Relaxed structures: GeSi2O6

Biaxial strain was applied to GeSi2O6 in the (001) plane. Positive strain is tensile. Indices refer to the conventional cell of the ordered crystal (C222). On the hexagonal axes of the simpler crystal in which Si and Ge aren't told apart, (001) is of the type {0001}. The atoms and the rest of the lattice relaxed, so that the only stress is the imposed one.

GeSi2O6 (C222), -3% biaxial strain in the (001) plane, relaxed in PBEsol (VASP):
{"group": "C222", "cell": {"a": 4.989, "b": 8.777, "c": 5.874}, "sites": [["Ge", "2b", 0, 0.5, 0], ["O", "4h", 0, 0.2141, 0.5], ["O", "8l", 0.2118, 0.3978, 0.175], ["Si", "4k", 0.25, 0.25, 0.3359]]}

GeSi2O6 (C222), -1.5% biaxial strain in the (001) plane, relaxed in PBEsol (VASP):
{"group": "C222", "cell": {"a": 5.066, "b": 8.913, "c": 5.773}, "sites": [["Ge", "2b", 0, 0.5, 0], ["O", "4h", 0, 0.2158, 0.5], ["O", "8l", 0.2093, 0.3965, 0.1742], ["Si", "4k", 0.25, 0.25, 0.3359]]}

GeSi2O6 (C222), +1.5% biaxial strain in the (001) plane, relaxed in PBEsol (VASP):
{"group": "C222", "cell": {"a": 5.22, "b": 9.184, "c": 5.561}, "sites": [["Ge", "2b", 0, 0.5, 0], ["O", "4h", 0, 0.2184, 0.5], ["O", "8l", 0.2051, 0.3943, 0.1723], ["Si", "4k", 0.25, 0.25, 0.3357]]}

GeSi2O6 (C222), +3% biaxial strain in the (001) plane, relaxed in PBEsol (VASP) (doubtful):
{"group": "C222", "cell": {"a": 5.297, "b": 9.32, "c": 5.449}, "sites": [["Ge", "2b", 0, 0.5, 0], ["O", "4h", 0, 0.2192, 0.5], ["O", "8l", 0.2035, 0.3933, 0.1712], ["Si", "4k", 0.25, 0.25, 0.3356]]}

GeSi2O6 (C222), +3% biaxial strain in the (001) plane, other dimensions held, relaxed in PBEsol (VASP):
{"group": "C222", "cell": {"a": 5.297, "b": 9.32, "c": 5.669}, "sites": [["Ge", "2b", 0, 0.5, 0], ["O", "4h", 0, 0.2196, 0.5], ["O", "8l", 0.1971, 0.3919, 0.1735], ["Si", "4k", 0.25, 0.25, 0.3371]]}
